Relaxed structures: InGaAs2

Biaxial strain was applied to InGaAs2 in the (0001) plane. Positive strain is tensile. Indices refer to the conventional cell of the ordered crystal (R3m). On the cubic axes of the simpler crystal in which Ga and In aren't told apart, (0001) is of the type {111}. The atoms and the rest of the lattice relaxed, so that the only stress is the imposed one.

InGaAs2 (R3m), -1.5% biaxial strain in the (0001) plane, relaxed in PBE (VASP):
{"group": "R3m", "cell": {"a": 4.161, "c": 41.785}, "sites": [["As", "3a", 0, 0, 0.0007], ["As", "3a", 0, 0, 0.2456], ["As", "3a", 0, 0, 0.5002], ["As", "3a", 0, 0, 0.7551], ["Ga", "3a", 0, 0, 0.5599], ["Ga", "3a", 0, 0, 0.8146], ["In", "3a", 0, 0, 0.0643], ["In", "3a", 0, 0, 0.3096]]}

InGaAs2 (R3m), -3% biaxial strain in the (0001) plane, relaxed in PBE (VASP):
{"group": "R3m", "cell": {"a": 4.098, "c": 42.129}, "sites": [["As", "3a", 0, 0, 0.001], ["As", "3a", 0, 0, 0.2458], ["As", "3a", 0, 0, 0.5005], ["As", "3a", 0, 0, 0.7556], ["Ga", "3a", 0, 0, 0.5596], ["Ga", "3a", 0, 0, 0.8145], ["In", "3a", 0, 0, 0.0639], ["In", "3a", 0, 0, 0.3091]]}

InGaAs2 (R3m), -4.5% biaxial strain in the (0001) plane, relaxed in PBE (VASP):
{"group": "R3m", "cell": {"a": 4.034, "c": 42.481}, "sites": [["As", "3a", 0, 0, 0.2439], ["As", "3a", 0, 0, 0.4992], ["As", "3a", 0, 0, 0.754], ["As", "3a", 0, 0, 0.9987], ["Ga", "3a", 0, 0, 0.1857], ["Ga", "3a", 0, 0, 0.4406], ["In", "3a", 0, 0, 0.6913], ["In", "3a", 0, 0, 0.9364]]}

InGaAs2 (R3m), -4.5% biaxial strain in the (0001) plane, other dimensions held, relaxed in PBE (VASP):
{"group": "R3m", "cell": {"a": 4.034, "c": 41.474}, "sites": [["As", "3a", 0, 0, 0.2442], ["As", "3a", 0, 0, 0.4995], ["As", "3a", 0, 0, 0.7543], ["As", "3a", 0, 0, 0.9989], ["Ga", "3a", 0, 0, 0.1854], ["Ga", "3a", 0, 0, 0.4404], ["In", "3a", 0, 0, 0.6911], ["In", "3a", 0, 0, 0.9362]]}
